Cs2RbNi2Au5 (Amm2)

The starting structure is that of CsRb2Au7 (Amm2), with the Au on one of its sites replaced by Ni, and the Rb on one of its sites replaced by Cs.

Method
VASP relaxed the atoms and the lattice in PBE, with PBE PAW potentials (Ni_pv, Rb_sv, Cs_sv, Au), a 520 eV cutoff, Gaussian smearing of 0.1 eV and 4×5×5 k-points along the computed cell's own vectors. The spins are collinear and spin–orbit coupling is left out, so no moment has an orbital part. An atom's moment is the part within a sphere round it, so the atoms' moments needn't add up to the cell's. In a test, a search of spin orders like the one below ended with antiparallel spins for three in four known antiferromagnets, and with parallel ones for seven in eight ferromagnets.

Computing times, on virtual CPUs of a shared server
Method | k-points | Work | Runs | Total CPU time
PBE (VASP) | 4×5×5 | 1 cell of 10 atoms, relaxed | 6 | 9.3 h
A total includes any relaxation, mostly from another method's geometry, and further runs for band edges, spin states, other properties or references, whose cells and meshes can differ.

The PBE formation energy is against the pure elements, each relaxed by the same method, and has no fitted corrections. In a test on known compounds, such values lay typically 0.05 eV per atom from measured enthalpies, and over 0.18 in one case of ten. It doesn't show whether the crystal is stable against other compounds.

Results
Net spin moment of the 10-atom cell: PBE gives 0.53 μB
Formation energy: PBE gives −0.062 eV/atom
Volume: PBE gives 27.10 Å³ per atom

In PBE the state given has parallel spins, and no gap or one of under 0.1 eV. Its spins started with sizes of 1.5 μB on Ni. The crystal was first relaxed from a start with parallel spins, and two other patterns of signs were then tried at that geometry. The first state is the one given. The nearest other had antiparallel spins that cancel, and lay within 1 meV per atom of Ni of it, above or below. So small a difference leaves the true order open. The relaxation kept the symmetry of the atoms and their starting spins. Any distortions of under 0.02 Å were then averaged out.

Structure
The crystal is orthorhombic, Amm2 (No. 38), with a = 7.090 Å, b = 5.972 Å, c = 12.798 Å. These and the sites are of the conventional cell, and the computed one has 10 atoms.

Element | Site | Position | Spin moment in PBE (μB)
Ni | 4c | 0.1676, 0, 0.8962 | 0.32
Rb | 2b | 1/2, 0, 0.3361 | 0.00
Cs | 2a | 0, 0, 0.5075 | 0.00
Cs | 2b | 1/2, 0, 0.6647 | 0.00
Au | 4c | 0.1954, 0, 0.1011 | 0.00
Au | 4d | 0, 0.2435, 0.2623 | 0.00
Au | 2b | 1/2, 0, 0.9726 | 0.00